BiTaO2Se2 (Cmmm)

The starting structure is that of NbO2 (P4_2/mnm), with half of the O replaced by Se and Nb replaced by equal parts of Bi and Ta in one ordered arrangement.

How was it computed?
PBE: plane-wave DFT, gave the structure
MACE-MPA-0: machine-learned potential, relaxed for itself

Computing times, on virtual CPUs of a shared Intel Xeon (Granite Rapids) server
Method | k-points | One run
PBE | 6×6×12 | 82 s on 1 CPU
r2SCAN | 6×6×12 | 2.2 min on 2 CPUs
HSE03 | 4×4×7 | 2.5 min on 2 CPUs
MACE-MPA-0 | n/a | under 1 s on 1 CPU
One run is the wall time to compute the 6-atom cell from scratch, at fixed geometry with those k-points, plus any analysis of its bands, orbitals and charges, which differs between methods.

A machine-learned potential finds that this structure, once disturbed, distorts and gains at least 69 meV per atom. The density of states is a broadened average over interpolated bands, and can be 20% or more from the value at the Fermi level itself.

Where are the atoms?
data_BiTaO2Se2
_symmetry_space_group_name_H-M 'Cmmm'
_symmetry_Int_Tables_number 65
_cell_length_a 7.495
_cell_length_b 10.439
_cell_length_c 3.15
_cell_angle_alpha 90
_cell_angle_beta 90
_cell_angle_gamma 90
loop_
_atom_site_label
_atom_site_fract_x
_atom_site_fract_y
_atom_site_fract_z
O1 0.3295 0 0
Se1 0 0.2523 0.5
Ta1 0 0.5 0.5
Bi1 0 0 0

What does the calculation predict?
Formation energy (eV/atom): PBE gives −1.101
Volume per atom (Å³): PBE gives 20.54, MACE-MPA-0 gives 20.14
Bulk modulus (GPa): MACE-MPA-0 gives 88
Density of states at E_F (states/eV per atom): PBE gives 0.36

It has no band gap in PBE, and the states at the Fermi level are mainly Se p and Ta d.

What is known of its stability?
At 0 K, MACE-MPA-0 finds it unstable, with imaginary vibration at the zone centre (down to 49i cm⁻¹).